LiInP (P-3m1)

The starting structure is a calculated one from the Alexandria database (agm002095200).

r2SCAN: meta-GGA DFT (VASP), gave the structure
HSE06: hybrid DFT (VASP), relaxed for itself

Computing times, on virtual CPUs of a shared Intel Xeon server
Method | k-points | One run
r2SCAN (VASP) | 7×7×3 | not given
rSCAN (GPAW) | 7×7×3 | 76 s on 2 CPUs
PBE0 (VASP) | 4×4×2 | not given
HSE06 (VASP) | 4×4×2 | not given
One run is the wall time to compute the 6-atom cell from scratch, at fixed geometry with those k-points, plus any analysis of its bands, orbitals and charges, which differs between methods. Semilocal runs correct the energies, forces and stresses of PBE0 (VASP) and HSE06 (VASP) for a coarse k-mesh, and a single run's time leaves them out.

The formation energy's elemental references include orthorhombic P. A mobility here is the drift mobility that phonons alone allow, with no impurities, defects or alloy disorder; a Hall mobility can be 0.6 to 2 times that. It is from the Boltzmann equation at the r2SCAN geometry, with bands fitted to a separate HSE06 run and spin–orbit coupling added. The phonons and couplings are PBEsol's, as the program for them takes no meta-GGA. The phonons are adjusted to match the speeds of sound and zone-centre vibrations of r2SCAN (VASP), and PBEsol's permittivity is lowered by a rule tuned to measured ones. In tests with r2SCAN the mobility was 0.7 to 1.2 times the highest measured one for the purest crystals (Si, Ge, GaAs and InP). Across 33 crystals this ratio was typically 1.3, as it was with PBEsol, and between 0.8 and 5 in four cases out of five. A change of under about 10% can be numerical. The HSE06 k-mesh is coarse, which can put its gap about 0.05 eV off.

The crystal is trigonal (P-3m1). Its primitive cell in JSON:
{"lattice_angstrom": [[4.07, 0.0, 0.0], [-2.035, 3.5247, 0.0], [0.0, 0.0, 8.7538]], "species": ["Li", "Li", "P", "P", "In", "In"], "fractional": [[0.3333, 0.6667, 0.0923], [0.6667, 0.3333, 0.9077], [0.3333, 0.6667, 0.7961], [0.6667, 0.3333, 0.2039], [0.0, 0.0, 0.3405], [0.0, 0.0, 0.6595]]}

At 0 K, r2SCAN finds no imaginary vibration at the zone centre.

Band gap (eV): r2SCAN gives 0.74, HSE06 gives 0.99
Formation energy (eV/atom): r2SCAN gives −0.565, HSE06 gives −0.508
Volume per atom (Å³): r2SCAN gives 20.93, HSE06 gives 20.85
Electron mobility at 300 K (mean over directions), in cm²/(V s): r2SCAN gives 166

In r2SCAN the gap is indirect; the valence edge is mainly P p and In p. PBE0 typically makes a semiconductor's gap 0.5 eV too wide. The hybrid PBE0 in the program VASP disagrees on the band gap, giving 1.61 eV. PBEsol in the program Quantum ESPRESSO disagrees on the band gap, giving 0.38 eV. MN15-L in the program VASP has no result, as it failed a test of convergence.